Ir4Pt5 (I4/mmm)

Ir4Pt5 was built from Co4Pt5 (I4/mmm) by replacing Co by Ir.

How was it computed?
Quantum ESPRESSO relaxed the cell in PBEsol, with GBRV 1.5 ultrasoft PBEsol pseudopotentials, cutoffs of 45 Ry for the orbitals and 360 Ry for the density, and Gaussian smearing of 0.1 eV. A copy was also relaxed with the machine-learned potential PET-OMat-S and r2SCAN (VASP).

Computing times, on virtual CPUs of a shared Intel Xeon server
Method | k-points | One run
PBEsol (Quantum ESPRESSO) | 8×8×8 | 2.9 min on 8 CPUs
r2SCAN (VASP) | 8×8×8 | not given
PET-OMat-S | n/a | under 1 s on 1 CPU
One run is the wall time to compute the 9-atom cell from scratch, at fixed geometry with those k-points, plus any analysis of its bands, orbitals and charges, which differs between methods.

The density of states is a broadened average over interpolated bands, and can be 20% or more from the value at the Fermi level itself.

Where are the atoms?
The crystal is tetragonal (I4/mmm). Its primitive cell in POSCAR format:
Ir4Pt5
1.0
-4.1158 4.1158 1.9328
4.1158 -4.1158 1.9328
4.1158 4.1158 -1.9328
Ir Pt
4 5
Direct
0.334 0.334 0.6679
0.666 0.666 0.3321
0.334 0.666 0
0.666 0.334 0
0 0 0
0 0.33 0.33
0 0.67 0.67
0.33 0 0.33
0.67 0 0.67

What does the calculation predict?
Property | Method and value
Formation energy (eV/atom) | PBEsol gives 0.079, PET-OMat-S gives 0.073, r2SCAN gives 0.088
Volume per atom (Å³) | PBEsol gives 14.55, PET-OMat-S gives 15.09, r2SCAN gives 14.85
Bulk modulus (GPa) | PET-OMat-S gives 266
Density of states at E_F (states/eV per atom) | PBEsol gives 1.42, r2SCAN gives 1.41

It has no band gap in PBEsol, and the states at the Fermi level are mainly Ir d and Pt d.

What is known of its stability?
At 0 K, PET-OMat-S finds no imaginary vibration in a supercell of 72 atoms. In PBEsol it is unstable against its elements.